Crystal record: SrCaPt2Al6 (Amm2)

SrCaPt2Al6 was built from SrPtAl3 (I4mm) by replacing 50% of the Sr by Ca in an ordered pattern.

Method
Our DFT code relaxed the cell in r2SCAN, with our DFT code's soft PAW datasets, plane waves to 500 eV, Gaussian smearing of 0.1 eV. A copy was also relaxed with the hybrid HSE06 (our DFT code) and PBEsol (our DFT code).

Computing times, on virtual CPUs of a shared AMD EPYC server
Method | k-points | One run
r2SCAN (our DFT code) | 6×6×6 | 90 s on 1 CPU
r2SCAN (VASP) | 6×6×6 | not given
PBEsol (our DFT code) | 6×6×6 | 58 s on 1 CPU
OFR2 (VASP) | 6×6×6 | not given
r2SCAN+SOC (our DFT code) | 6×6×6 | 1.9 min on 2 CPUs
HSE06 (our DFT code) | 6×6×6 | 2.5 min on 6 CPUs
One run is the wall time to compute the 10-atom cell from scratch, at fixed geometry with those k-points, plus any analysis of its bands, orbitals and charges, which differs between methods.

HSE06 tends to make a metal's bands too wide and its moments too large, so a GGA is often nearer to measurement. The density of states is a broadened average over interpolated bands, and can be 20% or more from the value at the Fermi level itself.

Structure
The crystal is orthorhombic (Amm2). Its primitive cell in POSCAR format:
SrCaPt2Al6
1.0
4.3021 4.3021 0
-4.3041 4.3041 0
-2.151 -2.151 5.4572
Al Ca Sr Pt
6 1 1 2
Direct
0.5982 0 0.1964
0.1023 0.5 0.2046
0.5083 0.2471 0.5083
0 0.7529 0.5083
0 0.2471 0.5083
0.5083 0.7529 0.5083
0.9998 0 0.9996
0.499 0.5 0.9981
0.8747 0.5 0.7494
0.3716 0 0.7431

Stability
At 0 K, PBEsol finds no imaginary vibration at the zone centre.

Properties
Property | r2SCAN | HSE06 | PBEsol
Formation energy (eV/atom) | −0.738 | −0.739 | −0.664
Volume per atom (Å³) | 20.21 | 20.26 | 19.93
Bulk modulus (GPa) | 83 | 81 | 82
Density of states within 0.4 eV of E_F (states/eV per atom) | 0.42 | 0.37 | 0.45
Shear modulus (GPa) | 38 | 37 | 35
Debye temperature from elasticity (K) | 318 | 313 | 306

It has no band gap in r2SCAN. It has none in HSE06 either. RPA@r2SCAN in the program VASP has no result, as it didn't converge within the allowed steps.